Relaxed structures: Mg5SSe4

In Mg5SSe4, every Mg atom was replaced by Sn or Hg. Each began in the structure of Mg5SSe4, and the atoms and the lattice relaxed within its symmetry.

Mg5SSe4 (I4/mmm), relaxed in PBEsol (our DFT code):
{"group": "I4/mmm", "cell": {"a": 3.821, "c": 26.966}, "sites": [["Mg", "2a", 0, 0, 0], ["Mg", "4e", 0, 0, 0.2003], ["Mg", "4e", 0, 0, 0.4041], ["S", "2b", 0, 0, 0.5], ["Se", "4e", 0, 0, 0.0987], ["Se", "4e", 0, 0, 0.3013]]}

Mg5SSe4 (I4/mmm), relaxed in TM (VASP):
{"group": "I4/mmm", "cell": {"a": 3.812, "c": 26.908}, "sites": [["Mg", "2a", 0, 0, 0], ["Mg", "4e", 0, 0, 0.2003], ["Mg", "4e", 0, 0, 0.404], ["S", "2b", 0, 0, 0.5], ["Se", "4e", 0, 0, 0.0987], ["Se", "4e", 0, 0, 0.3013]]}

Mg5SSe4 (I4/mmm), relaxed in r2SCAN (VASP):
{"group": "I4/mmm", "cell": {"a": 3.83, "c": 27.04}, "sites": [["Mg", "2a", 0, 0, 0], ["Mg", "4e", 0, 0, 0.2001], ["Mg", "4e", 0, 0, 0.4041], ["S", "2b", 0, 0, 0.5], ["Se", "4e", 0, 0, 0.0985], ["Se", "4e", 0, 0, 0.3012]]}

Mg5SSe4 (I4/mmm), relaxed in HSE06 (our DFT code):
{"group": "I4/mmm", "cell": {"a": 3.831, "c": 27.044}, "sites": [["Mg", "2a", 0, 0, 0], ["Mg", "4e", 0, 0, 0.2002], ["Mg", "4e", 0, 0, 0.4042], ["S", "2b", 0, 0, 0.5], ["Se", "4e", 0, 0, 0.0985], ["Se", "4e", 0, 0, 0.3013]]}

Mg5SSe4 (I4/mmm), relaxed in LC-ωPBE (our DFT code):
{"group": "I4/mmm", "cell": {"a": 3.799, "c": 26.899}, "sites": [["Mg", "2a", 0, 0, 0], ["Mg", "4e", 0, 0, 0.2002], ["Mg", "4e", 0, 0, 0.404], ["S", "2b", 0, 0, 0.5], ["Se", "4e", 0, 0, 0.0985], ["Se", "4e", 0, 0, 0.3012]]}

Mg5SSe4 (I4/mmm), relaxed in vdW-DF-C09 (SIESTA):
{"group": "I4/mmm", "cell": {"a": 3.846, "c": 27.166}, "sites": [["Mg", "2a", 0, 0, 0], ["Mg", "4e", 0, 0, 0.2002], ["Mg", "4e", 0, 0, 0.4038], ["S", "2b", 0, 0, 0.5], ["Se", "4e", 0, 0, 0.0988], ["Se", "4e", 0, 0, 0.3012]]}

Sn5SSe4 (I4/mmm), relaxed in HSE06 (our DFT code):
{"group": "I4/mmm", "cell": {"a": 4.223, "c": 29.855}, "sites": [["S", "2b", 0, 0, 0.5], ["Se", "4e", 0, 0, 0.0993], ["Se", "4e", 0, 0, 0.3005], ["Sn", "2a", 0, 0, 0], ["Sn", "4e", 0, 0, 0.2005], ["Sn", "4e", 0, 0, 0.4029]]}

Sn5SSe4 (I4/mmm), relaxed in LC-ωPBE (our DFT code):
{"group": "I4/mmm", "cell": {"a": 4.226, "c": 30.46}, "sites": [["S", "2b", 0, 0, 0.5], ["Se", "4e", 0, 0, 0.0947], ["Se", "4e", 0, 0, 0.2948], ["Sn", "2a", 0, 0, 0], ["Sn", "4e", 0, 0, 0.2045], ["Sn", "4e", 0, 0, 0.4072]]}

Hg5SSe4 (I4/mmm), unstable to distortion according to a learned potential, relaxed in TM (VASP):
{"group": "I4/mmm", "cell": {"a": 3.996, "c": 28.516}, "sites": [["Hg", "2a", 0, 0, 0], ["Hg", "4e", 0, 0, 0.2005], ["Hg", "4e", 0, 0, 0.4038], ["S", "2b", 0, 0, 0.5], ["Se", "4e", 0, 0, 0.098], ["Se", "4e", 0, 0, 0.3016]]}

Hg5SSe4 (I4/mmm), unstable to distortion according to a learned potential, relaxed in r2SCAN (VASP):
{"group": "I4/mmm", "cell": {"a": 4.024, "c": 28.767}, "sites": [["Hg", "2a", 0, 0, 0], ["Hg", "4e", 0, 0, 0.2002], ["Hg", "4e", 0, 0, 0.4039], ["S", "2b", 0, 0, 0.5], ["Se", "4e", 0, 0, 0.0974], ["Se", "4e", 0, 0, 0.3016]]}

Hg5SSe4 (I4/mmm), unstable to distortion according to a learned potential, relaxed in HSE06 (our DFT code):
{"group": "I4/mmm", "cell": {"a": 3.978, "c": 29.176}, "sites": [["Hg", "2a", 0, 0, 0], ["Hg", "4e", 0, 0, 0.2005], ["Hg", "4e", 0, 0, 0.4048], ["S", "2b", 0, 0, 0.5], ["Se", "4e", 0, 0, 0.0972], ["Se", "4e", 0, 0, 0.3016]]}

Hg5SSe4 (I4/mmm), unstable to distortion according to a learned potential, relaxed in vdW-DF-C09 (SIESTA):
{"group": "I4/mmm", "cell": {"a": 3.95, "c": 28.098}, "sites": [["Hg", "2a", 0, 0, 0], ["Hg", "4e", 0, 0, 0.2006], ["Hg", "4e", 0, 0, 0.4037], ["S", "2b", 0, 0, 0.5], ["Se", "4e", 0, 0, 0.099], ["Se", "4e", 0, 0, 0.3015]]}
